Crystal record: Ba2HgAl (Fm-3m)

This crystal was modelled from Ba2HgCd (Fm-3m) by replacing Cd by Al.

How was it computed?
We optimised the atoms and lattice with plane-wave PBE in VASP, keeping the symmetry. For comparison we relaxed it with the machine-learned potential MACE-MPA-0 and RPBE (Quantum ESPRESSO).

Computing times, on virtual CPUs of a shared server
Method | k-points | One run
PBE (VASP) | 8×8×8 | not given
RPBE (Quantum ESPRESSO) | 8×8×8 | 2.1 min on 1 CPU
r2SCAN (GPAW) | 8×8×8 | not given
MACE-MPA-0 | n/a | under 1 s on 1 CPU
One run is the wall time to compute the 4-atom cell from scratch, at fixed geometry with those k-points, plus any analysis of its bands, orbitals and charges, which differs between methods.

The density of states is a broadened average over interpolated bands, and can be 20% or more from the value at the Fermi level itself. The Fermi velocity is from interpolated bands, which at times puts it 10 to 20% too low.

Where are the atoms?
The crystal is cubic (Fm-3m). Its primitive cell in fractional coordinates:
a, b, c = 5.91, 5.91, 5.91 Å; α, β, γ = 60°, 60°, 60°
Al 0.5 0.5 0.5
Ba 0.75 0.75 0.75
Ba 0.25 0.25 0.25
Hg 0 0 0

What does the calculation predict?
Property | PBE | MACE-MPA-0 | RPBE
Formation energy (eV/atom) | −0.298 | −0.279 | −0.207
Volume per atom (Å³) | 36.48 | 36.38 | 38.69
Bulk modulus (GPa) | 24 | 28 | n/a
Density of states at E_F (states/eV per atom) | 0.81 | n/a | 0.90
Shear modulus (GPa) | 15 | 18 | n/a
Debye temperature from elasticity (K) | 161 | 178 | n/a
Highest phonon at Γ (cm⁻¹) | 136 | 126 | n/a
Mean Fermi velocity (10⁵ m/s) | 4.4 | n/a | 4.0

It has no band gap in PBE.

What is known of its stability?
At 0 K, PBE finds no imaginary vibration at the zone centre.